Relaxed structures: Sc2In2AlN5

Biaxial strain was applied to Sc2In2AlN5 in the (0001) plane. Positive strain is tensile. The atoms and the rest of the lattice relaxed, so that the only stress is the imposed one.

Sc2In2AlN5 (R3m), -1.2% biaxial strain in the (0001) plane, relaxed in PBEsol (Quantum ESPRESSO):
{"group": "R3m", "cell": {"a": 3.123, "c": 38.88}, "sites": [["Al", "3a", 0, 0, 0.398], ["In", "3a", 0, 0, 0.2011], ["In", "3a", 0, 0, 0.7965], ["N", "3a", 0, 0, 0.0927], ["N", "3a", 0, 0, 0.3024], ["N", "3a", 0, 0, 0.4986], ["N", "3a", 0, 0, 0.7023], ["N", "3a", 0, 0, 0.9034], ["Sc", "3a", 0, 0, 0.0026], ["Sc", "3a", 0, 0, 0.6024]]}

Sc2In2AlN5 (R3m), +1.2% biaxial strain in the (0001) plane, relaxed in PBEsol (Quantum ESPRESSO):
{"group": "R3m", "cell": {"a": 3.199, "c": 38.437}, "sites": [["Al", "3a", 0, 0, 0.3981], ["In", "3a", 0, 0, 0.2011], ["In", "3a", 0, 0, 0.7967], ["N", "3a", 0, 0, 0.0929], ["N", "3a", 0, 0, 0.3023], ["N", "3a", 0, 0, 0.4987], ["N", "3a", 0, 0, 0.7021], ["N", "3a", 0, 0, 0.9033], ["Sc", "3a", 0, 0, 0.0026], ["Sc", "3a", 0, 0, 0.6023]]}

Sc2In2AlN5 (R3m), +2.4% biaxial strain in the (0001) plane, relaxed in PBEsol (Quantum ESPRESSO):
{"group": "R3m", "cell": {"a": 3.237, "c": 38.216}, "sites": [["Al", "3a", 0, 0, 0.6019], ["In", "3a", 0, 0, 0.2032], ["In", "3a", 0, 0, 0.7988], ["N", "3a", 0, 0, 0.0967], ["N", "3a", 0, 0, 0.298], ["N", "3a", 0, 0, 0.5013], ["N", "3a", 0, 0, 0.6978], ["N", "3a", 0, 0, 0.9071], ["Sc", "3a", 0, 0, 0.3977], ["Sc", "3a", 0, 0, 0.9974]]}

Sc2In2AlN5 (R3m), +2.4% biaxial strain in the (0001) plane, other dimensions held, relaxed in PBEsol (Quantum ESPRESSO):
{"group": "R3m", "cell": {"a": 3.237, "c": 38.657}, "sites": [["Al", "3a", 0, 0, 0.6019], ["In", "3a", 0, 0, 0.2032], ["In", "3a", 0, 0, 0.7988], ["N", "3a", 0, 0, 0.0967], ["N", "3a", 0, 0, 0.298], ["N", "3a", 0, 0, 0.5013], ["N", "3a", 0, 0, 0.6978], ["N", "3a", 0, 0, 0.9071], ["Sc", "3a", 0, 0, 0.3977], ["Sc", "3a", 0, 0, 0.9974]]}
